Relaxed structures: VTaNbC3

In VTaNbC3, every V atom was replaced by Ti, Mo or Hf. Each began in the structure of VTaNbC3, and the atoms and the lattice relaxed within its symmetry.

TiTaNbC3 (P3m1), relaxed in r2SCAN (VASP):
{"group": "P3m1", "cell": {"a": 3.137, "c": 7.66}, "sites": [["C", "1a", 0, 0, 0.1689], ["C", "1b", "1/3", "2/3", 0.5026], ["C", "1c", "2/3", "1/3", 0.8278], ["Nb", "1b", "1/3", "2/3", 0.9963], ["Ta", "1c", "2/3", "1/3", 0.3364], ["Ti", "1a", 0, 0, 0.668]]}

MoTaNbC3 (P3m1), unstable to distortion according to a learned potential, relaxed in PBEsol (GPAW):
{"group": "P3m1", "cell": {"a": 3.117, "c": 7.628}, "sites": [["C", "1a", 0, 0, 0.168], ["C", "1b", "1/3", "2/3", 0.5035], ["C", "1c", "2/3", "1/3", 0.8284], ["Mo", "1a", 0, 0, 0.6671], ["Nb", "1b", "1/3", "2/3", 0.9976], ["Ta", "1c", "2/3", "1/3", 0.3354]]}

TiTaNbC3 (P3m1), held on the lattice of VTaNbC3, relaxed in r2SCAN (VASP):
{"group": "P3m1", "cell": {"a": 3.107, "c": 7.528}, "sites": [["C", "1a", 0, 0, 0.1686], ["C", "1b", "1/3", "2/3", 0.5038], ["C", "1c", "2/3", "1/3", 0.827], ["Nb", "1b", "1/3", "2/3", 0.996], ["Ta", "1c", "2/3", "1/3", 0.3368], ["Ti", "1a", 0, 0, 0.6679]]}

TiTaNbC3 (P3m1), held on the lattice of VTaNbC3, relaxed in PBEsol (GPAW):
{"group": "P3m1", "cell": {"a": 3.088, "c": 7.478}, "sites": [["C", "1a", 0, 0, 0.1676], ["C", "1b", "1/3", "2/3", 0.5049], ["C", "1c", "2/3", "1/3", 0.827], ["Nb", "1b", "1/3", "2/3", 0.9956], ["Ta", "1c", "2/3", "1/3", 0.3371], ["Ti", "1a", 0, 0, 0.6678]]}
